Relaxed structures: K2IrO4

Films of K2IrO4 with (001) faces were cut to different thicknesses. Each has the bulk's composition, and bare surfaces. Indices refer to the conventional cell of the ordered crystal (C2/m). The in-plane lattice was held at the bulk's, and all atoms relaxed.

The (001) surface of K2IrO4 (C2/m), 5.8 Å film, spin-polarized, relaxed in r2SCAN:
7
Lattice="3.1571 0 0 -1.5785 5.5708 0 0 0 16.6607" pbc="T T F"
K 1.579 0.376 6.568
O 0 2.486 6.618
O 1.579 4.288 7.914
Ir 0 3.089 8.33
O 1.579 1.891 8.746
O 0 3.693 10.043
K 0 0.232 10.093

The (001) surface of K2IrO4 (C2/m), 5.8 Å film, spin-polarized, relaxed in PBEsol:
7
Lattice="3.156 0 0 -1.578 5.547 0 0 0 16.6607" pbc="T T F"
K 1.578 0.387 6.591
O 0 2.44 6.623
O 1.578 4.257 7.899
Ir 0 3.076 8.33
O 1.578 1.895 8.762
O 0 3.712 10.038
K 0 0.219 10.07

The (001) surface of K2IrO4 (C2/m), 11.6 Å film, spin-polarized, relaxed in r2SCAN:
14
Lattice="3.1571 0 0 -1.5785 5.5708 0 0 0 22.4602" pbc="T T F"
K 1.579 0.379 6.574
O 0 2.523 6.577
O 1.579 4.294 7.932
Ir 0 3.09 8.299
O 1.579 1.894 8.691
O 0 3.611 10.049
K 0 0.31 10.19
K 1.579 3.388 12.27
O 1.579 0.086 12.411
O 0 1.804 13.769
Ir 1.579 0.608 14.161
O 1.579 4.974 14.528
O 1.579 1.175 15.883
K 0 3.319 15.886

The (001) surface of K2IrO4 (C2/m), 11.6 Å film, spin-polarized, relaxed in PBEsol:
14
Lattice="3.156 0 0 -1.578 5.547 0 0 0 22.4602" pbc="T T F"
K 1.578 0.387 6.616
O 0 2.467 6.603
O 1.578 4.259 7.938
Ir 0 3.073 8.319
O 1.578 1.891 8.722
O 0 3.611 10.069
K 0 0.294 10.19
K 1.578 3.388 12.27
O 1.578 0.07 12.391
O 0 1.791 13.738
Ir 1.578 0.609 14.141
O 1.578 4.969 14.523
K 0 3.295 15.844
O 1.578 1.215 15.857

The (001) surface of K2IrO4 (C2/m), 17.4 Å film, spin-polarized, relaxed in r2SCAN:
21
Lattice="3.1571 0 0 -1.5785 5.5708 0 0 0 28.2597" pbc="T T F"
K 1.579 0.39 6.552
O 0 2.537 6.557
O 1.579 4.305 7.913
Ir 0 3.101 8.28
O 1.579 1.904 8.667
O 0 3.617 10.031
K 0 0.317 10.161
K 1.579 3.394 12.273
O 1.579 0.145 12.365
O 0 1.814 13.803
Ir 1.579 0.608 14.13
O 1.579 4.973 14.457
O 1.579 1.071 15.894
K 0 3.393 15.986
K 0 0.899 18.099
O 1.579 3.17 18.229
O 0 4.883 19.593
Ir 1.579 3.686 19.98
O 0 2.482 20.346
K 1.579 0.827 21.708
O 1.579 4.25 21.703

The (001) surface of K2IrO4 (C2/m), 17.4 Å film, spin-polarized, relaxed in PBEsol:
21
Lattice="3.156 0 0 -1.578 5.547 0 0 0 28.2597" pbc="T T F"
K 1.578 0.395 6.616
O 0 2.477 6.604
O 1.578 4.267 7.94
Ir 0 3.08 8.321
O 1.578 1.897 8.719
O 0 3.612 10.073
K 0 0.297 10.183
K 1.578 3.391 12.294
O 1.578 0.123 12.364
O 0 1.799 13.795
Ir 1.578 0.606 14.13
O 1.578 4.959 14.465
O 1.578 1.088 15.895
K 0 3.367 15.966
K 0 0.914 18.077
O 1.578 3.146 18.187
O 0 4.861 19.54
Ir 1.578 3.678 19.939
O 0 2.491 20.319
K 1.578 0.816 21.644
O 1.578 4.281 21.656
